Relaxed structures: AuAgCu2

One point defect at a time was put into AuAgCu2: Cu vacancy; Au vacancy. The perfect cell has 32 atoms. Its lattice was held, and the atoms relaxed.

AuAgCu2 (P4/mmm), relaxed in PBEsol (VASP):
{"group": "P4/mmm", "cell": {"a": 3.959, "c": 3.601}, "sites": [["Ag", "1a", 0, 0, 0], ["Au", "1c", 0.5, 0.5, 0], ["Cu", "2e", 0, 0.5, 0.5]]}

A neutral Cu vacancy in AuAgCu2 (P4/mmm), 32-atom cell, relaxed in r2SCAN (VASP):
{"group": "Immm", "cell": {"a": 8.005, "b": 8.005, "c": 14.451}, "sites": [["Ag", "8m", 0.2426, 0, 0.1196], ["Ag", "8m", 0.249, 0, 0.373], ["Au", "8l", 0, 0.2517, 0.1239], ["Au", "8l", 0, 0.252, 0.3752], ["Cu", "2b", 0, 0.5, 0.5], ["Cu", "2c", 0, 0, 0.5], ["Cu", "2d", 0, 0.5, 0], ["Cu", "4i", 0, 0, 0.2481], ["Cu", "4j", 0, 0.5, 0.2528], ["Cu", "8k", 0.25, 0.25, 0.25], ["Cu", "8n", 0.249, 0.2431, 0.5]]}

A neutral Cu vacancy in AuAgCu2 (P4/mmm), 32-atom cell, relaxed in PBEsol (VASP):
{"group": "Immm", "cell": {"a": 7.918, "b": 7.918, "c": 14.405}, "sites": [["Ag", "8m", 0.2434, 0, 0.1202], ["Ag", "8m", 0.2493, 0, 0.3734], ["Au", "8l", 0, 0.2511, 0.1238], ["Au", "8l", 0, 0.2519, 0.3752], ["Cu", "2b", 0, 0.5, 0.5], ["Cu", "2c", 0, 0, 0.5], ["Cu", "2d", 0, 0.5, 0], ["Cu", "4i", 0, 0, 0.2484], ["Cu", "4j", 0, 0.5, 0.2522], ["Cu", "8k", 0.25, 0.25, 0.25], ["Cu", "8n", 0.2491, 0.2441, 0.5]]}

A neutral Au vacancy in AuAgCu2 (P4/mmm), 32-atom cell, relaxed in r2SCAN (VASP):
{"group": "I4/mmm", "cell": {"a": 8.005, "c": 14.451}, "sites": [["Ag", "8f", 0.25, 0.25, 0.25], ["Ag", "8h", 0.2413, 0.2413, 0.5], ["Au", "2a", 0, 0, 0], ["Au", "4c", 0, 0.5, 0], ["Au", "4d", 0, 0.5, 0.25], ["Au", "4e", 0, 0, 0.2511], ["Cu", "16n", 0, 0.2469, 0.3753], ["Cu", "16n", 0, 0.2492, 0.1233]]}

A neutral Au vacancy in AuAgCu2 (P4/mmm), 32-atom cell, relaxed in PBEsol (VASP):
{"group": "I4/mmm", "cell": {"a": 7.918, "c": 14.405}, "sites": [["Ag", "8f", 0.25, 0.25, 0.25], ["Ag", "8h", 0.2423, 0.2423, 0], ["Au", "2b", 0, 0, 0.5], ["Au", "4c", 0, 0.5, 0], ["Au", "4d", 0, 0.5, 0.25], ["Au", "4e", 0, 0, 0.2498], ["Cu", "16n", 0, 0.2461, 0.1245], ["Cu", "16n", 0, 0.2499, 0.3766]]}
